Relaxed structures: TaW2MoSe8

The amount of Bi in TaW2MoSe8 was varied, by putting it in place of one W atom (site 2 of 2) in cells of 48 and 24 atoms. In each cell the atoms and the lattice relaxed.

Bi substituting for W (site 2 of 2) in TaW2MoSe8 (P3m1), 12.5% Bi, relaxed in PBE+D3(BJ) (VASP):
{"group": "P3m1", "cell": {"a": 6.727, "c": 25.308}, "sites": [["Bi", "1a", 0, 0, 0.1245], ["Mo", "1a", 0, 0, 0.6248], ["Mo", "3d", 0, 0.5, 0.6249], ["Se", "1a", 0, 0, 0.3103], ["Se", "1a", 0, 0, 0.4412], ["Se", "1a", 0, 0, 0.8076], ["Se", "1a", 0, 0, 0.9419], ["Se", "1c", "2/3", "1/3", 0.0617], ["Se", "1c", "2/3", "1/3", 0.1876], ["Se", "1c", "2/3", "1/3", 0.5599], ["Se", "1c", "2/3", "1/3", 0.6899], ["Se", "3d", 0.0004, 0.5002, 0.4413], ["Se", "3d", 0.0005, 0.5003, 0.8074], ["Se", "3d", 0.1666, 0.3332, 0.6899], ["Se", "3d", 0.1667, 0.3334, 0.5599], ["Se", "3d", 0.1815, 0.363, 0.1949], ["Se", "3d", 0.1818, 0.3635, 0.0544], ["Se", "3d", 0.5004, 0.0007, 0.3105], ["Se", "3d", 0.5007, 0.0013, 0.9419], ["Ta", "1c", "2/3", "1/3", 0.8744], ["Ta", "3d", 0.1667, 0.3334, 0.8748], ["W", "1c", "2/3", "1/3", 0.376], ["W", "3d", 0.013, 0.5065, 0.1246], ["W", "3d", 0.1667, 0.3334, 0.3757]]}

Bi substituting for W (site 2 of 2) in TaW2MoSe8 (P3m1), 25% Bi, relaxed in PBE+D3(BJ) (VASP):
24
Lattice="3.3472 0 0 -1.6736 2.8987 0 0 0 51.6919" pbc="T T T"
Se 0 0 1.038
Bi 1.674 0.966 3.219
Se 0 0 5.421
Se 1.674 0.966 8.432
W 0 0 10.093
Se 1.674 0.966 11.755
Se 0 0 14.757
Mo 1.674 0.966 16.406
Se 0 0 18.058
Se 1.674 0.966 21.029
Ta 0 0 22.737
Se 1.674 0.966 24.446
Se 0 0 27.427
W 1.674 0.966 29.089
Se 0 0 30.749
Se 1.674 0.966 33.755
W 0 0 35.416
Se 1.674 0.966 37.077
Se 0 0 40.083
Mo 1.674 0.966 41.734
Se 0 0 43.384
Se 1.674 0.966 46.356
Ta 0 0 48.067
Se 1.674 0.966 49.776
